Relaxed structures: ScIr

In ScIr, a fraction x of the Ir atoms was replaced by Ru. Every composition used one cell of 8 atoms with 4 of these sites, and the atoms and the lattice relaxed.

ScIr (Pm-3m), relaxed in OFR2 (VASP):
{"group": "Pm-3m", "cell": {"a": 3.2}, "sites": [["Ir", "1b", 0.5, 0.5, 0.5], ["Sc", "1a", 0, 0, 0]]}

Sc4RuIr3 (Im-3m), relaxed in PBEsol (VASP):
{"group": "Im-3m", "cell": {"a": 6.365}, "sites": [["Ir", "6b", 0, 0, 0.5], ["Ru", "2a", 0, 0, 0], ["Sc", "8c", 0.25, 0.25, 0.25]]}

Sc2RuIr (P4/mmm), relaxed in r2SCAN (VASP):
{"group": "P4/mmm", "cell": {"a": 4.529, "c": 3.212}, "sites": [["Ir", "1b", 0, 0, 0.5], ["Ru", "1d", 0.5, 0.5, 0.5], ["Sc", "2f", 0, 0.5, 0]]}

Sc2RuIr (P4/mmm), relaxed in PBEsol (VASP):
{"group": "P4/mmm", "cell": {"a": 4.488, "c": 3.184}, "sites": [["Ir", "1b", 0, 0, 0.5], ["Ru", "1d", 0.5, 0.5, 0.5], ["Sc", "2f", 0, 0.5, 0]]}

Sc2RuIr (P4/mmm), relaxed in OFR2 (VASP):
{"group": "P4/mmm", "cell": {"a": 4.503, "c": 3.195}, "sites": [["Ir", "1b", 0, 0, 0.5], ["Ru", "1d", 0.5, 0.5, 0.5], ["Sc", "2f", 0, 0.5, 0]]}

Sc4Ru3Ir (Im-3m), relaxed in PBEsol (VASP):
{"group": "Im-3m", "cell": {"a": 6.344}, "sites": [["Ir", "2a", 0, 0, 0], ["Ru", "6b", 0, 0, 0.5], ["Sc", "8c", 0.25, 0.25, 0.25]]}

ScRu (Pm-3m), relaxed in OFR2 (VASP):
{"group": "Pm-3m", "cell": {"a": 3.183}, "sites": [["Ru", "1b", 0.5, 0.5, 0.5], ["Sc", "1a", 0, 0, 0]]}
